Tetragonal SrCa3S4 from first principles

The starting structure is a calculated one from the Open Quantum Materials Database.

r2SCAN: meta-GGA DFT (VASP), gave the structure
HSE06: hybrid DFT (VASP), at the r2SCAN geometry

Computing times, on virtual CPUs of a shared AMD EPYC server
Method | k-points | One run
r2SCAN (VASP) | 7×7×2 | 3 min on 1 CPU
revTPSS (VASP) | 7×7×2 | 20 min on 1 CPU
LMBJ (VASP) | 7×7×2 | 3.2 min on 1 CPU
r2SCANh (VASP) | 4×4×1 | 2.8 min on 2 CPUs
HSE06 (VASP) | 4×4×1 | 4.1 min on 2 CPUs
One run is the wall time to compute the 8-atom cell from scratch, at fixed geometry with those k-points, plus any analysis of its bands, orbitals and charges, which differs between methods.

The formation energy's elemental references include the S8 molecule. For the thermal conductivity, force constants were fitted to randomly displaced supercells, with k-meshes of their own, for the phonons' Boltzmann equation with three-phonon, four-phonon and isotope scattering. The crystal is perfect, ordered and at its 0 K volume, and conduction and scattering by electrons are left out. With r2SCAN or PBEsol, half of about 90 measured crystals came within a fifth and nine in ten within a factor of 2, not counting the softest and most anharmonic, for which no value is given. Where no program gave Born charges under r2SCAN, PBEsol's were used, which in eleven tests changed a value by up to 4%. A random alloy can conduct several times less than an ordered one, and tens of times less if its masses differ widely. A learned potential lacks long-range dipole forces, and is typically 10 to 25% from DFT.

Property | Method and value
Band gap (eV) | r2SCAN gives 2.83, HSE06 gives 3.43
Formation energy (eV/atom) | r2SCAN gives −2.441
Volume per atom (Å³) | r2SCAN gives 24.40
Mean lattice thermal conductivity at 300 K (W/(m K)) | r2SCAN gives 11.26

In r2SCAN the gap is direct; the valence edge is mainly S p; the conduction edge is mainly Ca d and Sr d.

At 0 K, r2SCAN finds no imaginary vibration at the zone centre.

data_SrCa3S4
_symmetry_space_group_name_H-M 'P4/mmm'
_symmetry_Int_Tables_number 123
_cell_length_a 4.105
_cell_length_b 4.105
_cell_length_c 11.58
_cell_angle_alpha 90
_cell_angle_beta 90
_cell_angle_gamma 90
loop_
_atom_site_label
_atom_site_fract_x
_atom_site_fract_y
_atom_site_fract_z
S1 0.5 0.5 0
S2 0.5 0.5 0.5
S3 0 0 0.2565
Ca1 0 0 0.5
Ca2 0.5 0.5 0.2544
Sr1 0 0 0